Relaxed structures: YSc2AlN4

Biaxial strain was applied to YSc2AlN4 in the (001) plane. Positive strain is tensile. The atoms and the rest of the lattice relaxed, so that the only stress is the imposed one.

YSc2AlN4 (I-4m2), -1.5% biaxial strain in the (001) plane, relaxed in PBEsol (VASP):
{"group": "I-4m2", "cell": {"a": 4.476, "c": 8.98}, "sites": [["Al", "2c", 0, 0.5, 0.25], ["N", "4e", 0, 0, 0.2578], ["N", "4f", 0, 0.5, 0.0105], ["Sc", "2b", 0, 0, 0.5], ["Sc", "2d", 0, 0.5, 0.75], ["Y", "2a", 0, 0, 0]]}

YSc2AlN4 (I-4m2), -0.75% biaxial strain in the (001) plane, relaxed in PBEsol (VASP):
{"group": "I-4m2", "cell": {"a": 4.51, "c": 8.941}, "sites": [["Al", "2c", 0, 0.5, 0.25], ["N", "4e", 0, 0, 0.2579], ["N", "4f", 0, 0.5, 0.0106], ["Sc", "2b", 0, 0, 0.5], ["Sc", "2d", 0, 0.5, 0.75], ["Y", "2a", 0, 0, 0]]}

YSc2AlN4 (I-4m2), +0.75% biaxial strain in the (001) plane, relaxed in PBEsol (VASP):
{"group": "I-4m2", "cell": {"a": 4.578, "c": 8.866}, "sites": [["Al", "2c", 0, 0.5, 0.25], ["N", "4e", 0, 0, 0.258], ["N", "4f", 0, 0.5, 0.0109], ["Sc", "2b", 0, 0, 0.5], ["Sc", "2d", 0, 0.5, 0.75], ["Y", "2a", 0, 0, 0]]}

YSc2AlN4 (I-4m2), +1.5% biaxial strain in the (001) plane, relaxed in PBEsol (VASP):
{"group": "I-4m2", "cell": {"a": 4.612, "c": 8.831}, "sites": [["Al", "2c", 0, 0.5, 0.25], ["N", "4e", 0, 0, 0.2581], ["N", "4f", 0, 0.5, 0.0111], ["Sc", "2b", 0, 0, 0.5], ["Sc", "2d", 0, 0.5, 0.75], ["Y", "2a", 0, 0, 0]]}

YSc2AlN4 (I-4m2), +1.5% biaxial strain in the (001) plane, other dimensions held, relaxed in PBEsol (VASP):
{"group": "I-4m2", "cell": {"a": 4.612, "c": 8.903}, "sites": [["Al", "2c", 0, 0.5, 0.25], ["N", "4e", 0, 0, 0.2581], ["N", "4f", 0, 0.5, 0.0108], ["Sc", "2b", 0, 0, 0.5], ["Sc", "2d", 0, 0.5, 0.75], ["Y", "2a", 0, 0, 0]]}
